Relaxed structures: BaCrSb2

A uniaxial stress strained BaCrSb2 along [001]. Positive strain is tensile. Indices refer to the conventional cell of the ordered crystal (I4/mmm). The atoms and the rest of the lattice relaxed, so that the only stress is the imposed one.

BaCrSb2 (I4/mmm), spin-polarized, unstable to distortion according to a learned potential, relaxed in PBEsol:
{"group": "I4/mmm", "cell": {"a": 4.308, "c": 24.578}, "sites": [["Ba", "4e", 0, 0, 0.1157], ["Cr", "4d", 0, 0.5, 0.25], ["Sb", "4c", 0, 0.5, 0], ["Sb", "4e", 0, 0, 0.316]]}

BaCrSb2 (I4/mmm), -0.75% uniaxial strain along [001], spin-polarized, relaxed in PBEsol:
{"group": "I4/mmm", "cell": {"a": 4.319, "c": 24.394}, "sites": [["Ba", "4e", 0, 0, 0.1159], ["Cr", "4d", 0, 0.5, 0.25], ["Sb", "4c", 0, 0.5, 0], ["Sb", "4e", 0, 0, 0.316]]}

BaCrSb2 (I4/mmm), -1.5% uniaxial strain along [001], spin-polarized, relaxed in PBEsol:
{"group": "I4/mmm", "cell": {"a": 4.331, "c": 24.21}, "sites": [["Ba", "4e", 0, 0, 0.1161], ["Cr", "4d", 0, 0.5, 0.25], ["Sb", "4c", 0, 0.5, 0], ["Sb", "4e", 0, 0, 0.316]]}

BaCrSb2 (I4/mmm), -2.25% uniaxial strain along [001], spin-polarized, relaxed in PBEsol:
{"group": "I4/mmm", "cell": {"a": 4.345, "c": 24.025}, "sites": [["Ba", "4e", 0, 0, 0.1164], ["Cr", "4d", 0, 0.5, 0.25], ["Sb", "4c", 0, 0.5, 0], ["Sb", "4e", 0, 0, 0.3159]]}

BaCrSb2 (I4/mmm), -2.25% uniaxial strain along [001], other dimensions held, spin-polarized, relaxed in PBEsol:
{"group": "I4/mmm", "cell": {"a": 4.308, "c": 24.025}, "sites": [["Ba", "4e", 0, 0, 0.116], ["Cr", "4d", 0, 0.5, 0.25], ["Sb", "4c", 0, 0.5, 0], ["Sb", "4e", 0, 0, 0.3165]]}
